Relaxed structures: ScPd2Sn

The outermost plane of Pd on both faces of a (10-10) film of ScPd2Sn was replaced by Ni, Ag or Pt. The film has 24 atoms in its cell. They relaxed, at the in-plane lattice that an earlier step gave it.

A (10-10) film of ScPd2Sn, about 12 Å thick (on the ordered crystal's own axes), relaxed in PBEsol:
24
Lattice="4.4545 0 0 0 8.4485 0 0 0 23.2873" pbc="T T F"
Pd 0 5 6.624
Pd 0 7.672 6.624
Sc 0 2.112 6.908
Sn 2.227 0.009 7.669
Sn 2.227 4.215 7.669
Pd 0 0.731 9.118
Pd 0 3.493 9.118
Sc 0 6.336 9.058
Pd 2.227 4.937 10.306
Pd 2.227 7.736 10.306
Sc 2.227 2.112 10.366
Sn 0 0 11.644
Sn 0 4.224 11.644
Sc 2.227 6.336 12.922
Pd 2.227 0.712 12.981
Pd 2.227 3.512 12.981
Sc 0 2.112 14.229
Pd 0 4.955 14.17
Pd 0 7.717 14.17
Sn 2.227 4.233 15.618
Sn 2.227 8.439 15.618
Sc 0 6.336 16.38
Pd 0 0.776 16.663
Pd 0 3.448 16.663

A (10-10) film of ScPd2Sn, about 12 Å thick (on the ordered crystal's own axes), relaxed in r2SCAN:
24
Lattice="4.4545 0 0 0 8.4485 0 0 0 23.2873" pbc="T T F"
Pd 0 4.993 6.549
Pd 0 7.68 6.549
Sc 0 2.112 6.854
Sn 2.227 0.029 7.618
Sn 2.227 4.195 7.618
Sc 0 6.336 9.018
Pd 0 0.726 9.097
Pd 0 3.499 9.097
Pd 2.227 4.935 10.284
Pd 2.227 7.738 10.284
Sc 2.227 2.112 10.355
Sn 0 0 11.644
Sn 0 4.224 11.644
Sc 2.227 6.336 12.932
Pd 2.227 0.711 13.003
Pd 2.227 3.513 13.003
Pd 0 4.95 14.19
Pd 0 7.723 14.19
Sc 0 2.112 14.269
Sn 2.227 4.254 15.669
Sn 2.227 8.419 15.669
Sc 0 6.336 16.433
Pd 0 0.769 16.738
Pd 0 3.456 16.738

A (10-10) film of ScPd2Sn, about 12 Å thick (on the ordered crystal's own axes), with Ni for the outermost Pd, relaxed in PBEsol:
24
Lattice="4.4545 0 0 0 8.4485 0 0 0 23.04" pbc="T T F"
Sc 0 2.112 6.834
Ni 0 5.171 6.781
Ni 0 7.502 6.781
Sn 2.227 4.37 7.486
Sn 2.227 8.303 7.486
Pd 0 0.725 8.966
Pd 0 3.5 8.966
Sc 0 6.336 9.008
Sc 2.227 2.112 10.189
Pd 2.227 4.929 10.195
Pd 2.227 7.743 10.195
Sn 0 0 11.52
Sn 0 4.224 11.52
Pd 2.227 0.705 12.845
Pd 2.227 3.519 12.845
Sc 2.227 6.336 12.851
Sc 0 2.112 14.032
Pd 0 4.949 14.074
Pd 0 7.724 14.074
Sn 2.227 0.146 15.554
Sn 2.227 4.079 15.554
Sc 0 6.336 16.206
Ni 0 0.947 16.259
Ni 0 3.278 16.259

A (10-10) film of ScPd2Sn, about 12 Å thick (on the ordered crystal's own axes), with Ni for the outermost Pd, relaxed in r2SCAN:
24
Lattice="4.4545 0 0 0 8.4485 0 0 0 23.04" pbc="T T F"
Ni 0 5.174 6.72
Ni 0 7.499 6.72
Sc 0 2.112 6.786
Sn 2.227 4.341 7.42
Sn 2.227 8.332 7.42
Pd 0 0.72 8.944
Pd 0 3.504 8.944
Sc 0 6.336 8.958
Sc 2.227 2.112 10.182
Pd 2.227 4.925 10.17
Pd 2.227 7.748 10.17
Sn 0 0 11.52
Sn 0 4.224 11.52
Pd 2.227 0.701 12.87
Pd 2.227 3.523 12.87
Sc 2.227 6.336 12.858
Sc 0 2.112 14.082
Pd 0 4.944 14.096
Pd 0 7.729 14.096
Sn 2.227 0.117 15.62
Sn 2.227 4.107 15.62
Ni 0 0.95 16.32
Ni 0 3.274 16.32
Sc 0 6.336 16.254

A (10-10) film of ScPd2Sn, about 12 Å thick (on the ordered crystal's own axes), with Ag for the outermost Pd, relaxed in PBEsol:
24
Lattice="4.4545 0 0 0 8.4485 0 0 0 23.04" pbc="T T F"
Ag 0 5.025 6.336
Ag 0 7.648 6.336
Sc 0 2.112 6.704
Sn 2.227 0.243 7.522
Sn 2.227 3.981 7.522
Pd 0 0.726 9.001
Pd 0 3.498 9.001
Sc 0 6.336 9.024
Pd 2.227 4.943 10.151
Pd 2.227 7.73 10.151
Sc 2.227 2.112 10.297
Sn 0 0 11.52
Sn 0 4.224 11.52
Sc 2.227 6.336 12.743
Pd 2.227 0.719 12.889
Pd 2.227 3.505 12.889
Sc 0 2.112 14.016
Pd 0 4.951 14.039
Pd 0 7.722 14.039
Sn 2.227 4.467 15.518
Sn 2.227 8.205 15.518
Sc 0 6.336 16.336
Ag 0 0.8 16.704
Ag 0 3.424 16.704

A (10-10) film of ScPd2Sn, about 12 Å thick (on the ordered crystal's own axes), with Ag for the outermost Pd, relaxed in r2SCAN:
24
Lattice="4.4545 0 0 0 8.4485 0 0 0 23.04" pbc="T T F"
Ag 0 5.02 6.204
Ag 0 7.653 6.204
Sc 0 2.112 6.683
Sn 2.227 0.206 7.467
Sn 2.227 4.018 7.467
Pd 0 0.718 8.98
Pd 0 3.506 8.98
Sc 0 6.336 8.971
Pd 2.227 4.945 10.131
Pd 2.227 7.728 10.131
Sc 2.227 2.112 10.267
Sn 0 0 11.52
Sn 0 4.224 11.52
Sc 2.227 6.336 12.773
Pd 2.227 0.721 12.909
Pd 2.227 3.503 12.909
Sc 0 2.112 14.069
Pd 0 4.942 14.06
Pd 0 7.731 14.06
Sn 2.227 4.431 15.573
Sn 2.227 8.242 15.573
Sc 0 6.336 16.357
Ag 0 0.796 16.836
Ag 0 3.429 16.836

A (10-10) film of ScPd2Sn, about 12 Å thick (on the ordered crystal's own axes), with Pt for the outermost Pd, relaxed in PBEsol:
24
Lattice="4.4545 0 0 0 8.4485 0 0 0 23.04" pbc="T T F"
Pt 0 5.033 6.545
Pt 0 7.639 6.545
Sc 0 2.112 6.723
Sn 2.227 0.098 7.537
Sn 2.227 4.126 7.537
Sc 0 6.336 8.907
Pd 0 0.752 9.013
Pd 0 3.472 9.013
Pd 2.227 4.936 10.166
Pd 2.227 7.737 10.166
Sc 2.227 2.112 10.255
Sn 0 0 11.52
Sn 0 4.224 11.52
Sc 2.227 6.336 12.785
Pd 2.227 0.711 12.874
Pd 2.227 3.513 12.874
Pd 0 4.977 14.027
Pd 0 7.696 14.027
Sc 0 2.112 14.133
Sn 2.227 4.322 15.503
Sn 2.227 8.351 15.503
Sc 0 6.336 16.317
Pt 0 0.809 16.495
Pt 0 3.415 16.495

A (10-10) film of ScPd2Sn, about 12 Å thick (on the ordered crystal's own axes), with Pt for the outermost Pd, relaxed in r2SCAN:
24
Lattice="4.4545 0 0 0 8.4485 0 0 0 23.04" pbc="T T F"
Pt 0 5.023 6.474
Pt 0 7.65 6.474
Sc 0 2.112 6.66
Sn 2.227 0.106 7.485
Sn 2.227 4.119 7.485
Sc 0 6.336 8.856
Pd 0 0.748 8.993
Pd 0 3.476 8.993
Pd 2.227 4.933 10.141
Pd 2.227 7.74 10.141
Sc 2.227 2.112 10.247
Sn 0 0 11.52
Sn 0 4.224 11.52
Sc 2.227 6.336 12.793
Pd 2.227 0.708 12.899
Pd 2.227 3.516 12.899
Pd 0 4.973 14.047
Pd 0 7.7 14.047
Sc 0 2.112 14.184
Sn 2.227 4.33 15.555
Sn 2.227 8.343 15.555
Sc 0 6.336 16.38
Pt 0 0.798 16.566
Pt 0 3.426 16.566
